Computed properties of Rb2MgH2F2 (I4/mmm)

Rb2MgH2F2 was modelled from K2MgH2F2 (I4/mmm; itself made from K2MgH4 by substitution) by replacing K by Rb.

How was it computed?
We optimised the atoms and lattice with plane-wave PBEsol in VASP, keeping the symmetry. We then ran r2SCAN (VASP) on the result. For comparison we relaxed it with the machine-learned potential SevenNet-l3i5.

Computing times, on virtual CPUs of a shared server
Method | k-points | One run
PBEsol (VASP) | 9×9×9 | 3.4 min on 1 CPU
r2SCAN (VASP) | 9×9×9 | 8.8 min on 2 CPUs
SevenNet-l3i5 | n/a | under 1 s on 1 CPU
One run is the wall time to compute the 7-atom cell from scratch, at fixed geometry with those k-points, plus any analysis of its bands, orbitals and charges, which differs between methods.

Where are the atoms?
The crystal is tetragonal, I4/mmm (No. 139), with a = 4.107 Å, c = 13.959 Å. Its sites are H 4e (0, 0, 0.1426); F 4c (0, 1/2, 0); Mg 2a (0, 0, 0); Rb 4e (0, 0, 0.3560). Mg has 4 F at 2.05 and 2 H at 1.99 Å.

What does the calculation predict?
Property | Method and value
Band gap (eV) | PBEsol gives 4.20, r2SCAN gives 4.90
Formation energy (eV/atom) | PBEsol gives −1.690, SevenNet-l3i5 gives −1.673
Volume per atom (Å³) | PBEsol gives 16.81, SevenNet-l3i5 gives 18.51
Bulk modulus (GPa) | SevenNet-l3i5 gives 22
Highest TO phonon at Γ (cm⁻¹) | PBEsol gives 1021, SevenNet-l3i5 gives 962

In PBEsol the gap is nearly direct; the valence edge is mainly H s; the conduction edge is mainly Rb d and Rb s.

What is known of its stability?
At 0 K, PBEsol finds no imaginary vibration at the zone centre.